Relaxed structures: TiIr2Ga

In TiIr2Ga, one Ga atom in 8 was replaced by Al or Sn. All runs used one cell of 32 atoms, in which the atoms and the lattice relaxed.

TiIr2Ga (P4/mmm), relaxed in r2SCAN+SOC:
{"group": "P4/mmm", "cell": {"a": 4.076, "c": 3.46}, "sites": [["Ga", "1c", 0.5, 0.5, 0], ["Ir", "2e", 0, 0.5, 0.5], ["Ti", "1a", 0, 0, 0]]}

Al substituting for Ga in TiIr2Ga (P4/mmm), 1 in 8, relaxed in r2SCAN:
{"group": "I4/mmm", "cell": {"a": 8.168, "c": 13.775}, "sites": [["Al", "2b", 0, 0, 0.5], ["Ga", "2a", 0, 0, 0], ["Ga", "4c", 0, 0.5, 0], ["Ga", "4d", 0, 0.5, 0.25], ["Ga", "4e", 0, 0, 0.2529], ["Ir", "16n", 0, 0.2498, 0.1267], ["Ir", "16n", 0, 0.2498, 0.3775], ["Ti", "8f", 0.25, 0.25, 0.25], ["Ti", "8h", 0.247, 0.247, 0]]}

Al substituting for Ga in TiIr2Ga (P4/mmm), 1 in 8, relaxed in PBEsol:
{"group": "I4/mmm", "cell": {"a": 8.12, "c": 13.763}, "sites": [["Al", "2b", 0, 0, 0.5], ["Ga", "2a", 0, 0, 0], ["Ga", "4c", 0, 0.5, 0], ["Ga", "4d", 0, 0.5, 0.25], ["Ga", "4e", 0, 0, 0.2523], ["Ir", "16n", 0, 0.2498, 0.3771], ["Ir", "16n", 0, 0.2499, 0.1264], ["Ti", "8f", 0.25, 0.25, 0.25], ["Ti", "8h", 0.2475, 0.2475, 0]]}

Al substituting for Ga in TiIr2Ga (P4/mmm), 1 in 8, relaxed in r2SCAN+SOC:
{"group": "I4/mmm", "cell": {"a": 8.158, "c": 13.805}, "sites": [["Al", "2b", 0, 0, 0.5], ["Ga", "2a", 0, 0, 0], ["Ga", "4c", 0, 0.5, 0], ["Ga", "4d", 0, 0.5, 0.25], ["Ga", "4e", 0, 0, 0.253], ["Ir", "16n", 0, 0.2497, 0.1268], ["Ir", "16n", 0, 0.2499, 0.3776], ["Ti", "8f", 0.25, 0.25, 0.25], ["Ti", "8h", 0.2469, 0.2469, 0]]}

Sn substituting for Ga in TiIr2Ga (P4/mmm), 1 in 8, relaxed in r2SCAN:
{"group": "I4/mmm", "cell": {"a": 8.178, "c": 13.938}, "sites": [["Ga", "2a", 0, 0, 0], ["Ga", "4c", 0, 0.5, 0], ["Ga", "4d", 0, 0.5, 0.25], ["Ga", "4e", 0, 0, 0.2498], ["Ir", "16n", 0, 0.2496, 0.1263], ["Ir", "16n", 0, 0.2534, 0.3719], ["Sn", "2b", 0, 0, 0.5], ["Ti", "8f", 0.25, 0.25, 0.25], ["Ti", "8h", 0.2446, 0.2446, 0]]}

Sn substituting for Ga in TiIr2Ga (P4/mmm), 1 in 8, relaxed in PBEsol:
{"group": "I4/mmm", "cell": {"a": 8.129, "c": 13.928}, "sites": [["Ga", "2a", 0, 0, 0], ["Ga", "4c", 0, 0.5, 0], ["Ga", "4d", 0, 0.5, 0.25], ["Ga", "4e", 0, 0, 0.2498], ["Ir", "16n", 0, 0.2496, 0.126], ["Ir", "16n", 0, 0.2535, 0.3718], ["Sn", "2b", 0, 0, 0.5], ["Ti", "8f", 0.25, 0.25, 0.25], ["Ti", "8h", 0.2448, 0.2448, 0]]}

Sn substituting for Ga in TiIr2Ga (P4/mmm), 1 in 8, relaxed in r2SCAN+SOC:
{"group": "I4/mmm", "cell": {"a": 8.169, "c": 13.972}, "sites": [["Ga", "2a", 0, 0, 0], ["Ga", "4c", 0, 0.5, 0], ["Ga", "4d", 0, 0.5, 0.25], ["Ga", "4e", 0, 0, 0.2497], ["Ir", "16n", 0, 0.2496, 0.1263], ["Ir", "16n", 0, 0.2535, 0.3718], ["Sn", "2b", 0, 0, 0.5], ["Ti", "8f", 0.25, 0.25, 0.25], ["Ti", "8h", 0.2447, 0.2447, 0]]}
